Mg3ZnSeS2Te (C2)

This crystal was derived from Cd3ZnSe3Te (Pmm2; itself made from CdSe by substitution) by replacing Cd by Mg, then replacing 66.7% of the Se by S in an ordered pattern, then rearranging the S and Se atoms into a pattern of space group C2.

VASP relaxed the cell in HSE06, with PBE PAW potentials (Mg, S, Zn, Se, Te_GW), a 450 eV cutoff, Gaussian smearing of 0.02 eV, 25% exact exchange screened at 0.2 1/Å, and energies, forces and stresses corrected to twice the k-points along each axis by r2SCAN's change. A copy was also relaxed with r2SCAN (VASP).

Computing times, on virtual CPUs of a shared Intel Xeon server
Method | k-points | One run
HSE06 (VASP) | 3×3×3 | 8.8 min on 16 CPUs
r2SCAN (VASP) | 4×4×4 | 3.6 min on 8 CPUs
MS-PBEl (VASP) | 4×4×4 | 12 min on 2 CPUs
mBJ (VASP) | 4×4×4 | 9.2 min on 1 CPU
Hartree-Fock (VASP) | 2×2×2 | 4.1 min on 6 CPUs
One run is the wall time to compute the 16-atom cell from scratch, at fixed geometry with those k-points, plus any analysis of its bands, orbitals and charges, which differs between methods. Semilocal runs correct the energies, forces and stresses of HSE06 (VASP) for a coarse k-mesh, and a single run's time leaves them out.

Spin-orbit coupling is left out of the properties listed below, though the crystal holds Te. The formation energy's elemental references include the S8 molecule. The HSE06 k-mesh is coarse, which can put its gap about 0.05 eV off.

Monoclinic, C2 (No. 5), with a = 8.258 Å, b = 23.310 Å, c = 5.873 Å, β = 134.7°
Zn 4c (0.250, 0.2624, 0.005)
S 2a (0, 0.5563, 0), 2b (0, 0.4345, 1/2), 2a (0, 0.3174, 0), 2a (0, 0.8159, 0)
Se 2a (0, 0.0574, 0), 2b (0, 0.9348, 1/2)
Mg 4c (0.256, 0.1174, 0.518), 4c (0.264, 0.9946, 0.015), 4c (0.245, 0.3730, 0.504)
Te 2b (0, 0.6936, 1/2), 2b (0, 0.1955, 1/2)

Band gap (eV): HSE06 gives 2.35, r2SCAN gives 1.98
Formation energy (eV/atom): HSE06 gives −1.221, r2SCAN gives −1.275
Volume per atom (Å³): HSE06 gives 25.12, r2SCAN gives 25.00

In HSE06 the gap is indirect. Hartree-Fock typically makes a semiconductor's gap 5.9 eV too wide. Hartree-Fock in the program VASP disagrees on the band gap, giving 8.06 eV. LDA in the program GPAW disagrees on the band gap, giving 1.27 eV.

At 0 K, the machine-learned potential PET-OMat-S finds no imaginary vibration in a supercell of 64 atoms. In HSE06 another ordering, of space group Fmm2, lies 8 meV/atom lower.